Crystal record: Pt9Ag2Au4 (P-1)

Pt9Ag2Au4 was built from Pt3Au2 (R-3m) by replacing 33.3% of the Au by Ag in an ordered pattern.

Structure relaxed by PBEsol in the program VASP. Relaxed separately: the machine-learned potential PET-OMAD-S.

Computing times, on virtual CPUs of a shared Intel Xeon server
Method | k-points | One run
PBEsol (VASP) | 8×8×3 | 3.3 min on 12 CPUs
r2SCAN (VASP) | 8×8×3 | 4.9 min on 16 CPUs
PET-OMAD-S | n/a | under 1 s on 1 CPU
One run is the wall time to compute the 15-atom cell from scratch, at fixed geometry with those k-points, plus any analysis of its bands, orbitals and charges, which differs between methods.

The density of states is a broadened average over interpolated bands, and can be 20% or more from the value at the Fermi level itself.

The crystal is triclinic (P-1). Its primitive cell in extended XYZ format, in Å:
15
Lattice="-4.1811 2.4129 -0.0048 4.182 2.4144 0.0055 -1.4082 -0.8066 -11.6232" pbc="T T T"
Pt 0 0 0
Pt -0.01 1.607 -11.621
Pt -1.397 2.414 -0.002
Pt -2.791 1.609 -4.675
Pt 2.781 1.613 -4.668
Pt -0.007 1.608 -4.676
Pt -4.189 2.407 -6.954
Pt 1.384 2.412 -6.948
Pt -1.4 2.413 -6.947
Au -2.796 3.211 -9.283
Au -0.012 3.212 -9.283
Au 1.389 0.809 -2.339
Au -1.395 0.809 -2.339
Ag -1.405 0.801 -9.287
Ag -0.002 3.22 -2.336

Formation energy (eV/atom): PBEsol gives 0.009, PET-OMAD-S gives 0.016
Volume per atom (Å³): PBEsol gives 15.64, PET-OMAD-S gives 15.64
Bulk modulus (GPa): PET-OMAD-S gives 215
Density of states within 0.4 eV of E_F (states/eV per atom): PBEsol gives 0.91

It has no band gap in PBEsol, and the states at the Fermi level are mainly Pt d.

At 0 K, PET-OMAD-S finds no imaginary vibration in a supercell of 60 atoms. Its PBEsol energy of mixing from Pt3Au2 and Pt3Ag2 in the R-3m structure is −10 meV/atom.